Tetragonal FeSiGe from first principles

This crystal was built from FeSi2 (P4/mmm) by replacing 50% of the Si by Ge in an ordered pattern.

Method
PBEsol: plane-wave DFT (our DFT code), gave the structure
HSE06: hybrid DFT (our DFT code), relaxed for itself
SevenNet-l3i5: machine-learned potential, relaxed for itself
r2SCAN: meta-GGA DFT (our DFT code), relaxed for itself

Computing times, on virtual CPUs of a shared AMD EPYC server
Method | k-points | One run
PBEsol (our DFT code) | 11×11×11 | 82 s on 1 CPU
r2SCAN (our DFT code) | 11×11×11 | 69 s on 1 CPU
MS-B86bl (VASP) | 11×11×11 | not given
HSE06 (our DFT code) | 9×9×9 | 72 s on 12 CPUs
HSE12 (our DFT code) | 9×9×9 | 85 s on 12 CPUs
SevenNet-l3i5 | n/a | under 1 s on 1 CPU
PBEsol+DMFT (w2dynamics) | 12×12×12 | not given
One run is the wall time to compute the 6-atom cell from scratch, at fixed geometry with those k-points, plus any analysis of its bands, orbitals and charges, which differs between methods. DMFT's k-points and times are for primitive cells, which can have fewer atoms, and one run covers its bands and all the iterations of its loop.

HSE06 tends to make a metal's bands too wide and its moments too large, so a GGA is often nearer to measurement. The density of states is a broadened average over interpolated bands, and can be 20% or more from the value at the Fermi level itself. The spins were started parallel, and another order may lie lower. A review of the runs doubts the spin moment per atom, formation energy, volume per atom and density of states from HSE06 (our DFT code) and HSE12 (our DFT code), as the run may have ended in a false, metastable or unconverged electronic or spin state.

Structure
The crystal is tetragonal (I4/mmm). Its primitive cell in fractional coordinates:
a, b, c = 3.877, 3.877, 5.892 Å; α, β, γ = 109.2°, 109.2°, 90°
Ge 0.1433 0.6433 0.2866
Ge 0.8567 0.3567 0.7134
Si 0.6276 0.1276 0.2553
Si 0.3724 0.8724 0.7447
Fe 0 0 0
Fe 0.5 0.5 0

Properties
Property | Method and value
Formation energy (eV/atom) | PBEsol gives −0.304, HSE06 gives 0.188, SevenNet-l3i5 gives −0.258
Spin moment per atom (μB) | PBEsol gives 0.03, HSE06 gives 0.01, r2SCAN gives 0.33
Volume per atom (Å³) | PBEsol gives 13.06, HSE06 gives 12.94, SevenNet-l3i5 gives 13.34
Bulk modulus (GPa) | PBEsol gives 163, SevenNet-l3i5 gives 127
Density of states within 0.4 eV of E_F (states/eV per atom) | PBEsol gives 0.49, HSE06 gives 0.27, r2SCAN gives 0.40
Shear modulus (GPa) | PBEsol gives 109, SevenNet-l3i5 gives 57

It has no band gap in PBEsol, and the states at the Fermi level are mainly Fe d. It has none in HSE06 or HSE12 either. Dynamical mean-field theory (PBEsol+DMFT in w2dynamics; U = 6.6 eV and J = 0.82 eV on Fe d) describes the paramagnet at 600 K. Such results depend on U and J. The paramagnet is a Fermi liquid. It has a mass enhancement of 1.4 and no large unscreened d moment.

Stability
At 0 K, PBEsol finds no imaginary vibration at the zone centre. Its PBEsol energy of mixing from FeSi2 and FeGe2 in the P4/mmm structure is +16 meV/atom.